Relaxed structures: GaAs

In GaAs, every Ga atom was replaced by Al or In. Each began in the structure of GaAs, and the atoms and the lattice relaxed within its symmetry.

AlAs (P63mc), held on the lattice of GaAs, relaxed in PBE (GPAW):
{"group": "P6_3mc", "cell": {"a": 4.066, "c": 6.698}, "sites": [["Al", "2b", "1/3", "2/3", 0.9998], ["As", "2b", "1/3", "2/3", 0.3742]]}
